Computed properties of HfV2Al4 (I4/mmm)

This crystal was modelled from HfV2Ga4 (I4/mmm) by replacing Ga by Al.

How was it computed?
We optimised the atoms and lattice with plane-wave r2SCAN in our DFT code, keeping the symmetry. For comparison we relaxed it with the hybrid HSE06 (our DFT code), PBEsol (our DFT code) and the hybrid HSE03+SOC (our DFT code).

Computing times, on virtual CPUs of a shared AMD EPYC server
Method | k-points | One run
r2SCAN (our DFT code) | 9×9×9 | 47 s on 1 CPU
r2SCAN (VASP) | 9×9×9 | not given
PBEsol (our DFT code) | 9×9×9 | 31 s on 1 CPU
rSCAN (VASP) | 9×9×9 | not given
MS-PBEl (VASP) | 9×9×9 | not given
HSE06 (our DFT code) | 7×7×7 | 34 s on 4 CPUs
HSE03+SOC (our DFT code) | 7×7×7 | 1.7 min on 12 CPUs
PBEsol+DMFT (w2dynamics) | 10×10×10 | not given
One run is the wall time to compute the 7-atom cell from scratch, at fixed geometry with those k-points, plus any analysis of its bands, orbitals and charges, which differs between methods. DMFT's k-points and times are for primitive cells, which can have fewer atoms, and one run covers its bands and all the iterations of its loop.

HSE06 tends to make a metal's bands too wide and its moments too large, so a GGA is often nearer to measurement. HSE03+SOC tends to make a metal's bands too wide and its moments too large, so a GGA is often nearer to measurement. HSE03 is the screened hybrid HSE with about the range that was first printed for it, which is shorter than HSE06's. The density of states is a broadened average over interpolated bands, and can be 20% or more from the value at the Fermi level itself.

Where are the atoms?
data_HfV2Al4
_symmetry_space_group_name_H-M 'I4/mmm'
_symmetry_Int_Tables_number 139
_cell_length_a 6.538
_cell_length_b 6.538
_cell_length_c 5.091
_cell_angle_alpha 90
_cell_angle_beta 90
_cell_angle_gamma 90
loop_
_atom_site_label
_atom_site_fract_x
_atom_site_fract_y
_atom_site_fract_z
V1 0 0.5 0.25
Al1 0.3037 0.3037 0
Hf1 0 0 0

What does the calculation predict?
Property | r2SCAN | HSE06 | PBEsol | HSE03+SOC
Formation energy (eV/atom) | −0.396 | −0.409 | −0.334 | n/a
Volume per atom (Å³) | 15.54 | 15.47 | 15.38 | 15.51
Bulk modulus (GPa) | n/a | 143 | 139 | n/a
Density of states at E_F (states/eV per atom) | 0.45 | 0.33 | 0.49 | 0.33
Shear modulus (GPa) | n/a | 97 | 95 | n/a
Debye temperature from elasticity (K) | n/a | 534 | 527 | n/a
Highest phonon at Γ (cm⁻¹) | 422 | 418 | 415 | 417

It has no band gap in r2SCAN, and the states at the Fermi level are mainly V d and Hf d. It has none in HSE06 or HSE03+SOC either. Dynamical mean-field theory (PBEsol+DMFT in w2dynamics; U = 4.9 eV and J = 0.64 eV on V d) describes the paramagnet at 600 K. Such results depend on U and J. The paramagnet is a Fermi liquid. It has a mass enhancement of 1.2 and no large unscreened d moment.

What is known of its stability?
At 0 K, r2SCAN finds no imaginary vibration at the zone centre.